Relaxed structures: CoNi2Cu2

Biaxial strain was applied to CoNi2Cu2 in the (0001) plane. Positive strain is tensile. The atoms and the rest of the lattice relaxed, so that the only stress is the imposed one.

CoNi2Cu2 (R3m), -0.5% biaxial strain in the (0001) plane, spin-polarized, relaxed in PBE (VASP):
{"group": "R3m", "cell": {"a": 2.495, "c": 31.17}, "sites": [["Co", "3a", 0, 0, 0.9977], ["Cu", "3a", 0, 0, 0.3992], ["Cu", "3a", 0, 0, 0.8012], ["Ni", "3a", 0, 0, 0.2015], ["Ni", "3a", 0, 0, 0.6004]]}

CoNi2Cu2 (R3m), +0.5% biaxial strain in the (0001) plane, spin-polarized, relaxed in PBE (VASP):
{"group": "R3m", "cell": {"a": 2.52, "c": 30.978}, "sites": [["Co", "3a", 0, 0, 0.9977], ["Cu", "3a", 0, 0, 0.3992], ["Cu", "3a", 0, 0, 0.8012], ["Ni", "3a", 0, 0, 0.2015], ["Ni", "3a", 0, 0, 0.6004]]}

CoNi2Cu2 (R3m), +1% biaxial strain in the (0001) plane, spin-polarized, relaxed in PBE (VASP):
{"group": "R3m", "cell": {"a": 2.533, "c": 30.883}, "sites": [["Co", "3a", 0, 0, 0.0024], ["Cu", "3a", 0, 0, 0.1988], ["Cu", "3a", 0, 0, 0.6008], ["Ni", "3a", 0, 0, 0.3996], ["Ni", "3a", 0, 0, 0.7985]]}

CoNi2Cu2 (R3m), +1% biaxial strain in the (0001) plane, other dimensions held, spin-polarized, relaxed in PBE (VASP):
{"group": "R3m", "cell": {"a": 2.533, "c": 31.074}, "sites": [["Co", "3a", 0, 0, 0.0024], ["Cu", "3a", 0, 0, 0.1987], ["Cu", "3a", 0, 0, 0.6009], ["Ni", "3a", 0, 0, 0.3995], ["Ni", "3a", 0, 0, 0.7985]]}
